RhAgCu4 (P4/mmm)

This crystal was modelled from RhPtCu4 (P4/mmm) by replacing Pt by Ag.

Our DFT code relaxed the cell in r2SCAN, with our DFT code's soft PAW datasets, plane waves to 500 eV, Gaussian smearing of 0.1 eV. A copy was also relaxed with the hybrid HSE06 (our DFT code).

Computing times, on virtual CPUs of a shared Intel Xeon server
Method | k-points | One run
r2SCAN (our DFT code) | 14×14×4 | 1.8 min on 1 CPU
r2SCAN+SOC (our DFT code) | 14×14×4 | 2.5 min on 2 CPUs
HISS (our DFT code) | 11×11×3 | 2.4 min on 4 CPUs
HSE06 (our DFT code) | 11×11×3 | 2.4 min on 4 CPUs
PBEsol+DMFT (w2dynamics) | 18×18×6 | not given
One run is the wall time to compute the 6-atom cell from scratch, at fixed geometry with those k-points, plus any analysis of its bands, orbitals and charges, which differs between methods. DMFT's k-points and times are for primitive cells, which can have fewer atoms, and one run covers its bands and all the iterations of its loop.

The plasma energy is the unscreened one, from the bands' slopes on the Fermi surface, which was sampled on a fine grid of its own, and not on the k-mesh. It is not the plasmon's energy, which is shifted by transitions between bands. Among metals that have been measured, Drude fits to optical data mostly come within 10% of such values for simple and noble metals. They are up to about 40% lower for transition metals and their compounds, and lower still for strongly correlated ones. The mean over directions is a root mean square. The product ρλ of resistivity and mean free path follows from the Fermi surface alone, which was sampled on a fine grid of its own, and not on the k-mesh. It assumes one mean free path λ for all electrons, and gives neither ρ nor λ by itself. The smaller it is, the less resistivity a thin film's or wire's surfaces add. As a guide to real films it is rough: among metals that have been measured, fits to resistivity against thickness match it for some, and are larger for most, at times tenfold. The mean over directions is a harmonic one, and can be far from the value in any one direction: here the values in the basal plane and along c differ by a factor of up to 1.8. HSE06 tends to make a metal's bands too wide and its moments too large, so a GGA is often nearer to measurement.

The crystal is tetragonal (P4/mmm). Its primitive cell in extended XYZ format, in Å:
6
Lattice="2.7597 0 0 0 2.7597 0 0 0 10.1294" pbc="T T T"
Cu 0 0 3.181
Cu 0 0 6.948
Cu 1.38 1.38 1.678
Cu 1.38 1.38 8.451
Rh 0 0 0
Ag 1.38 1.38 5.065

Property | Method and value
Formation energy (eV/atom) | r2SCAN gives 0.084, HSE06 gives 0.075
Volume per atom (Å³) | r2SCAN gives 12.86, HSE06 gives 13.25
Drude plasma energy (mean over directions), in eV | r2SCAN gives 5.63
Resistivity times mean free path, ρλ (mean over directions), in 10⁻¹⁶ Ω m² | r2SCAN gives 8.99

It has no band gap in r2SCAN, and the states at the Fermi level are mainly Rh d and Cu d. It has none in HISS or HSE06 either. Dynamical mean-field theory (PBEsol+DMFT in w2dynamics; U = 4.5 eV and J = 0.67 eV on Rh d) describes the paramagnet at 600 K. Such results depend on U and J. The paramagnet is a Fermi liquid. It has a mass enhancement of 1.2 and no large unscreened d moment.

At 0 K, PBEsol in the program VASP finds no imaginary vibration at the zone centre. In r2SCAN it is unstable against its elements.